Relaxed structures: PtO2

In PtO2, every Pt atom was replaced by Ti or Hf. Each began in the structure of PtO2, and the atoms and the lattice relaxed within its symmetry.

PtO2 (Pa-3), relaxed in MS2 (VASP):
{"group": "Pa-3", "cell": {"a": 4.923}, "sites": [["O", "8c", 0.1568, 0.6568, 0.8432], ["Pt", "4a", 0, 0, 0]]}

TiO2 (Pa-3), unstable to distortion according to a learned potential, relaxed in r2SCAN (VASP):
{"group": "Pa-3", "cell": {"a": 4.866}, "sites": [["O", "8c", 0.1594, 0.6594, 0.8406], ["Ti", "4a", 0, 0, 0]]}

TiO2 (Pa-3), unstable to distortion according to a learned potential, relaxed in MS2 (VASP):
{"group": "Pa-3", "cell": {"a": 4.867}, "sites": [["O", "8c", 0.1594, 0.6594, 0.8406], ["Ti", "4a", 0, 0, 0]]}

HfO2 (Pa-3), unstable to distortion according to a learned potential, relaxed in MS2 (VASP):
{"group": "Pa-3", "cell": {"a": 5.129}, "sites": [["Hf", "4a", 0, 0, 0], ["O", "8c", 0.1679, 0.6679, 0.8321]]}

HfO2 (Pa-3), held on the lattice of PtO2, relaxed in r2SCAN (VASP):
{"group": "Pa-3", "cell": {"a": 4.932}, "sites": [["Hf", "4a", 0, 0, 0], ["O", "8c", 0.1648, 0.6648, 0.8352]]}

HfO2 (Pa-3), held on the lattice of PtO2, relaxed in PBEsol (VASP):
{"group": "Pa-3", "cell": {"a": 4.913}, "sites": [["Hf", "4a", 0, 0, 0], ["O", "8c", 0.1617, 0.6617, 0.8383]]}

HfO2 (Pa-3), held on the lattice of PtO2, relaxed in MS2 (VASP):
{"group": "Pa-3", "cell": {"a": 4.922}, "sites": [["Hf", "4a", 0, 0, 0], ["O", "8c", 0.1621, 0.6621, 0.8379]]}
